Crystal record: Ba2NiNbO6 (Fm-3m)

The starting structure is that of Ba2RhNbO6 (Fm-3m), with Rh replaced by Ni.

VASP relaxed the atoms and the lattice in PBE+U, with PBE PAW potentials (O, Ni_pv, Nb_pv, Ba_sv_GW), a 520 eV cutoff, Gaussian smearing of 0.05 eV, U = 6.2 eV on Ni d and 5×5×5 k-points along the computed cell's own vectors. r2SCAN was run once at that geometry, with no U, from the same starting spins. The spins are collinear and spin–orbit coupling is left out, so no moment has an orbital part. An atom's moment is the part within a sphere round it, so the atoms' moments needn't add up to the cell's. In a test, such moments on V to Ni lay typically 0.2 to 0.4 μB from measured ordered moments. In a test, a search of spin orders like the one below ended with antiparallel spins for three in four known antiferromagnets, and with parallel ones for seven in eight ferromagnets.

Computing times, on virtual CPUs of a shared server
Method | k-points | Work | Runs | Total CPU time
PBE+U (VASP) | 5×5×5 | 1 cell of 10 atoms, relaxed | 14 | 5.1 h
r2SCAN (VASP) | 5×5×5 | 1 cell of 10 atoms, fixed geometry | 1 | 5.2 min
A total includes any relaxation, mostly from another method's geometry, and further runs for band edges, spin states, other properties or references, whose cells and meshes can differ.

In a metal, r2SCAN tends to overstate moments. The PBE+U formation energy is against the pure elements, each relaxed by the same method but with no U on Ni. It includes the fitted corrections of Wang et al. (2021) that the Materials Project uses: −0.687 eV for each O and −2.541 eV for each Ni. In a test on known compounds, such values lay typically 0.05 eV per atom from measured enthalpies, and over 0.18 in one case of ten. It doesn't show whether the crystal is stable against other compounds.

The crystal is cubic (Fm-3m). Its 10-atom cell in extended XYZ format, in Å:
10
Lattice="0 4.0951 4.0951 4.0951 0 4.0951 4.0951 4.0951 0" pbc="T T T"
O 2.078 4.095 4.095
O 6.112 4.095 4.095
O 4.095 2.078 4.095
O 4.095 6.112 4.095
O 4.095 4.095 2.078
O 4.095 4.095 6.112
Ni 0 0 0
Nb 4.095 4.095 4.095
Ba 2.048 2.048 2.048
Ba 6.143 6.143 6.143

Spin moments in μB, in the same order of atoms:
PBE+U: −0.11 −0.11 −0.11 −0.11 −0.11 −0.11 1.68 0.08 0.00 0.00
r2SCAN: −0.04 −0.04 −0.04 −0.04 −0.04 −0.04 1.22 0.07 0.00 0.00

Property | Method and value
Net spin moment of the 10-atom cell | PBE+U gives 1.01 μB, r2SCAN gives 1.00 μB
Formation energy | PBE+U gives −2.709 eV/atom
Volume | PBE+U gives 13.73 Å³ per atom

In PBE+U the state given has parallel spins, and no gap or one of under 0.1 eV. Its spins started with sizes of 3 μB on Ni and 0.6 μB on Nb. The crystal was first relaxed from a start with parallel spins, and two other patterns of signs were then tried at that geometry. The first state is the one given. The nearest other had antiparallel spins that cancel, and lay 10 meV per atom of Ni above it. An order that wasn't tried may lie lower. The relaxation kept the symmetry of the atoms and their starting spins. Any distortions of under 0.02 Å were then averaged out.